Relaxed structures: In5GaP5As

In In5GaP5As, every P atom was replaced by N or Sb. Each began in the structure of In5GaP5As, and the atoms and the lattice relaxed within its symmetry.

In5GaP5As (P3m1), relaxed in PBEsol (VASP):
{"group": "P3m1", "cell": {"a": 4.129, "c": 20.281}, "sites": [["As", "1a", 0, 0, 0.6223], ["Ga", "1b", "1/3", "2/3", 0.1664], ["In", "1a", 0, 0, 0.007], ["In", "1a", 0, 0, 0.493], ["In", "1b", "1/3", "2/3", 0.6711], ["In", "1c", "2/3", "1/3", 0.325], ["In", "1c", "2/3", "1/3", 0.8389], ["P", "1a", 0, 0, 0.1329], ["P", "1b", "1/3", "2/3", 0.2826], ["P", "1b", "1/3", "2/3", 0.7961], ["P", "1c", "2/3", "1/3", 0.4504], ["P", "1c", "2/3", "1/3", 0.9642]]}

In5GaP5As (P3m1), relaxed in vdW-DF2 (VASP):
{"group": "P3m1", "cell": {"a": 4.296, "c": 21.087}, "sites": [["As", "1a", 0, 0, 0.6226], ["Ga", "1b", "1/3", "2/3", 0.1668], ["In", "1a", 0, 0, 0.0067], ["In", "1a", 0, 0, 0.4926], ["In", "1b", "1/3", "2/3", 0.6715], ["In", "1c", "2/3", "1/3", 0.3248], ["In", "1c", "2/3", "1/3", 0.8391], ["P", "1a", 0, 0, 0.1323], ["P", "1b", "1/3", "2/3", 0.2827], ["P", "1b", "1/3", "2/3", 0.7965], ["P", "1c", "2/3", "1/3", 0.4502], ["P", "1c", "2/3", "1/3", 0.9642]]}

In5GaP5As (P3m1), relaxed in PBEsol+D3 (GPAW):
{"group": "P3m1", "cell": {"a": 4.105, "c": 20.161}, "sites": [["As", "1a", 0, 0, 0.6224], ["Ga", "1b", "1/3", "2/3", 0.1662], ["In", "1a", 0, 0, 0.0065], ["In", "1a", 0, 0, 0.4934], ["In", "1b", "1/3", "2/3", 0.6711], ["In", "1c", "2/3", "1/3", 0.3256], ["In", "1c", "2/3", "1/3", 0.8385], ["P", "1a", 0, 0, 0.1323], ["P", "1b", "1/3", "2/3", 0.2835], ["P", "1b", "1/3", "2/3", 0.796], ["P", "1c", "2/3", "1/3", 0.4508], ["P", "1c", "2/3", "1/3", 0.9638]]}

In5GaP5As (P3m1), relaxed in LAK (VASP):
{"group": "P3m1", "cell": {"a": 4.2, "c": 20.642}, "sites": [["As", "1a", 0, 0, 0.6227], ["Ga", "1b", "1/3", "2/3", 0.1669], ["In", "1a", 0, 0, 0.0065], ["In", "1a", 0, 0, 0.4929], ["In", "1b", "1/3", "2/3", 0.6714], ["In", "1c", "2/3", "1/3", 0.325], ["In", "1c", "2/3", "1/3", 0.8389], ["P", "1a", 0, 0, 0.1323], ["P", "1b", "1/3", "2/3", 0.2827], ["P", "1b", "1/3", "2/3", 0.7964], ["P", "1c", "2/3", "1/3", 0.4502], ["P", "1c", "2/3", "1/3", 0.964]]}

In5GaP5As (P3m1), relaxed in r2SCANh (VASP):
{"group": "P3m1", "cell": {"a": 4.133, "c": 20.312}, "sites": [["As", "1a", 0, 0, 0.6225], ["Ga", "1b", "1/3", "2/3", 0.1667], ["In", "1a", 0, 0, 0.0068], ["In", "1a", 0, 0, 0.4934], ["In", "1b", "1/3", "2/3", 0.6708], ["In", "1c", "2/3", "1/3", 0.3253], ["In", "1c", "2/3", "1/3", 0.8386], ["P", "1a", 0, 0, 0.1326], ["P", "1b", "1/3", "2/3", 0.2828], ["P", "1b", "1/3", "2/3", 0.7959], ["P", "1c", "2/3", "1/3", 0.4507], ["P", "1c", "2/3", "1/3", 0.964]]}

In5GaP5As (P3m1), relaxed in vdW-DF-cx (SIESTA):
{"group": "P3m1", "cell": {"a": 4.17, "c": 20.474}, "sites": [["As", "1a", 0, 0, 0.6225], ["Ga", "1b", "1/3", "2/3", 0.1662], ["In", "1a", 0, 0, 0.0068], ["In", "1a", 0, 0, 0.4934], ["In", "1b", "1/3", "2/3", 0.6709], ["In", "1c", "2/3", "1/3", 0.3253], ["In", "1c", "2/3", "1/3", 0.8387], ["P", "1a", 0, 0, 0.1326], ["P", "1b", "1/3", "2/3", 0.2829], ["P", "1b", "1/3", "2/3", 0.796], ["P", "1c", "2/3", "1/3", 0.4507], ["P", "1c", "2/3", "1/3", 0.964]]}

In5GaN5As (P3m1), relaxed in PBEsol (VASP):
{"group": "P3m1", "cell": {"a": 3.543, "c": 18.164}, "sites": [["As", "1a", 0, 0, 0.6149], ["Ga", "1b", "1/3", "2/3", 0.1639], ["In", "1a", 0, 0, 0.0151], ["In", "1a", 0, 0, 0.4663], ["In", "1b", "1/3", "2/3", 0.6992], ["In", "1c", "2/3", "1/3", 0.3084], ["In", "1c", "2/3", "1/3", 0.857], ["N", "1a", 0, 0, 0.1349], ["N", "1b", "1/3", "2/3", 0.2708], ["N", "1b", "1/3", "2/3", 0.8156], ["N", "1c", "2/3", "1/3", 0.4291], ["N", "1c", "2/3", "1/3", 0.9749]]}

In5GaN5As (P3m1), relaxed in vdW-DF2 (VASP):
{"group": "P3m1", "cell": {"a": 3.685, "c": 18.818}, "sites": [["As", "1a", 0, 0, 0.6167], ["Ga", "1b", "1/3", "2/3", 0.164], ["In", "1a", 0, 0, 0.0146], ["In", "1a", 0, 0, 0.4655], ["In", "1b", "1/3", "2/3", 0.6996], ["In", "1c", "2/3", "1/3", 0.3081], ["In", "1c", "2/3", "1/3", 0.8572], ["N", "1a", 0, 0, 0.1338], ["N", "1b", "1/3", "2/3", 0.2708], ["N", "1b", "1/3", "2/3", 0.8161], ["N", "1c", "2/3", "1/3", 0.429], ["N", "1c", "2/3", "1/3", 0.9746]]}

In5GaN5As (P3m1), relaxed in vdW-DF-cx (SIESTA):
{"group": "P3m1", "cell": {"a": 3.591, "c": 18.337}, "sites": [["As", "1a", 0, 0, 0.615], ["Ga", "1b", "1/3", "2/3", 0.1637], ["In", "1a", 0, 0, 0.0152], ["In", "1a", 0, 0, 0.4667], ["In", "1b", "1/3", "2/3", 0.6984], ["In", "1c", "2/3", "1/3", 0.3083], ["In", "1c", "2/3", "1/3", 0.8567], ["N", "1a", 0, 0, 0.1352], ["N", "1b", "1/3", "2/3", 0.271], ["N", "1b", "1/3", "2/3", 0.8154], ["N", "1c", "2/3", "1/3", 0.4294], ["N", "1c", "2/3", "1/3", 0.9749]]}

In5GaSb5As (P3m1), relaxed in PBEsol (VASP):
{"group": "P3m1", "cell": {"a": 4.517, "c": 22.119}, "sites": [["As", "1a", 0, 0, 0.6244], ["Ga", "1b", "1/3", "2/3", 0.1677], ["In", "1a", 0, 0, 0.0044], ["In", "1a", 0, 0, 0.5051], ["In", "1b", "1/3", "2/3", 0.6588], ["In", "1c", "2/3", "1/3", 0.3328], ["In", "1c", "2/3", "1/3", 0.8319], ["Sb", "1a", 0, 0, 0.132], ["Sb", "1b", "1/3", "2/3", 0.2875], ["Sb", "1b", "1/3", "2/3", 0.7867], ["Sb", "1c", "2/3", "1/3", 0.4598], ["Sb", "1c", "2/3", "1/3", 0.959]]}

In5GaSb5As (P3m1), relaxed in vdW-DF2 (VASP):
{"group": "P3m1", "cell": {"a": 4.744, "c": 23.193}, "sites": [["As", "1a", 0, 0, 0.6241], ["Ga", "1b", "1/3", "2/3", 0.1678], ["In", "1a", 0, 0, 0.0041], ["In", "1a", 0, 0, 0.5049], ["In", "1b", "1/3", "2/3", 0.6591], ["In", "1c", "2/3", "1/3", 0.3327], ["In", "1c", "2/3", "1/3", 0.8317], ["Sb", "1a", 0, 0, 0.1317], ["Sb", "1b", "1/3", "2/3", 0.2879], ["Sb", "1b", "1/3", "2/3", 0.7872], ["Sb", "1c", "2/3", "1/3", 0.4599], ["Sb", "1c", "2/3", "1/3", 0.9591]]}

In5GaSb5As (P3m1), relaxed in PBEsol+D3 (GPAW):
{"group": "P3m1", "cell": {"a": 4.477, "c": 21.931}, "sites": [["As", "1a", 0, 0, 0.6244], ["Ga", "1b", "1/3", "2/3", 0.1678], ["In", "1a", 0, 0, 0.0042], ["In", "1a", 0, 0, 0.505], ["In", "1b", "1/3", "2/3", 0.6588], ["In", "1c", "2/3", "1/3", 0.333], ["In", "1c", "2/3", "1/3", 0.8318], ["Sb", "1a", 0, 0, 0.1316], ["Sb", "1b", "1/3", "2/3", 0.288], ["Sb", "1b", "1/3", "2/3", 0.7865], ["Sb", "1c", "2/3", "1/3", 0.4599], ["Sb", "1c", "2/3", "1/3", 0.9588]]}

In5GaSb5As (P3m1), relaxed in LAK (VASP):
{"group": "P3m1", "cell": {"a": 4.631, "c": 22.722}, "sites": [["As", "1a", 0, 0, 0.6244], ["Ga", "1b", "1/3", "2/3", 0.1684], ["In", "1a", 0, 0, 0.003], ["In", "1a", 0, 0, 0.5057], ["In", "1b", "1/3", "2/3", 0.6599], ["In", "1c", "2/3", "1/3", 0.333], ["In", "1c", "2/3", "1/3", 0.8311], ["Sb", "1a", 0, 0, 0.131], ["Sb", "1b", "1/3", "2/3", 0.2879], ["Sb", "1b", "1/3", "2/3", 0.787], ["Sb", "1c", "2/3", "1/3", 0.4603], ["Sb", "1c", "2/3", "1/3", 0.9582]]}

In5GaSb5As (P3m1), relaxed in vdW-DF-cx (SIESTA):
{"group": "P3m1", "cell": {"a": 4.552, "c": 22.3}, "sites": [["As", "1a", 0, 0, 0.6244], ["Ga", "1b", "1/3", "2/3", 0.1676], ["In", "1a", 0, 0, 0.0041], ["In", "1a", 0, 0, 0.5051], ["In", "1b", "1/3", "2/3", 0.659], ["In", "1c", "2/3", "1/3", 0.3331], ["In", "1c", "2/3", "1/3", 0.8317], ["Sb", "1a", 0, 0, 0.1316], ["Sb", "1b", "1/3", "2/3", 0.2878], ["Sb", "1b", "1/3", "2/3", 0.7867], ["Sb", "1c", "2/3", "1/3", 0.46], ["Sb", "1c", "2/3", "1/3", 0.9588]]}
